Relaxed structures: HfZrGeTiO8

In HfZrGeTiO8, one Hf atom in 4 was replaced by Nb or Bi. All runs used one cell of 48 atoms, in which the atoms and the lattice relaxed.

HfZrGeTiO8 (I-4), relaxed in PBEsol:
{"group": "I-4", "cell": {"a": 4.902, "c": 10.435}, "sites": [["Ge", "2d", 0, 0.5, 0.75], ["Hf", "2c", 0, 0.5, 0.25], ["O", "8g", 0.1778, 0.7207, 0.0852], ["O", "8g", 0.1847, 0.2463, 0.6647], ["Ti", "2a", 0, 0, 0], ["Zr", "2b", 0, 0, 0.5]]}

Nb substituting for Hf in HfZrGeTiO8 (I-4), 1 in 4, spin-polarized, relaxed in PBEsol:
{"group": "I-4", "cell": {"a": 6.931, "c": 20.776}, "sites": [["Ge", "4e", 0, 0, 0.2493], ["Ge", "4f", 0, 0.5, 0.5001], ["Hf", "2a", 0, 0, 0], ["Hf", "2b", 0, 0, 0.5], ["Hf", "2c", 0, 0.5, 0.25], ["Nb", "2d", 0, 0.5, 0.75], ["O", "8g", 0.0203, 0.6986, 0.1678], ["O", "8g", 0.0203, 0.6941, 0.6699], ["O", "8g", 0.0227, 0.1993, 0.9177], ["O", "8g", 0.0237, 0.1986, 0.4171], ["O", "8g", 0.0321, 0.7818, 0.2928], ["O", "8g", 0.0325, 0.7819, 0.7941], ["O", "8g", 0.0357, 0.281, 0.5431], ["O", "8g", 0.0371, 0.2811, 0.0425], ["Ti", "8g", 0.2484, 0.2503, 0.8735], ["Zr", "8g", 0.2498, 0.2499, 0.6251]]}

Bi substituting for Hf in HfZrGeTiO8 (I-4), 1 in 4, relaxed in PBEsol:
{"group": "I-4", "cell": {"a": 6.957, "c": 21.09}, "sites": [["Bi", "2d", 0, 0.5, 0.75], ["Ge", "4e", 0, 0, 0.2503], ["Ge", "4f", 0, 0.5, 0.0003], ["Hf", "2a", 0, 0, 0], ["Hf", "2b", 0, 0, 0.5], ["Hf", "2c", 0, 0.5, 0.25], ["O", "8g", 0.0179, 0.1993, 0.9194], ["O", "8g", 0.0203, 0.1995, 0.4181], ["O", "8g", 0.0227, 0.6934, 0.166], ["O", "8g", 0.0245, 0.7119, 0.6636], ["O", "8g", 0.0299, 0.2813, 0.043], ["O", "8g", 0.0333, 0.2806, 0.5414], ["O", "8g", 0.0341, 0.7913, 0.7974], ["O", "8g", 0.0427, 0.7799, 0.2905], ["Ti", "8g", 0.2447, 0.7514, 0.1222], ["Zr", "8g", 0.2471, 0.7491, 0.3762]]}
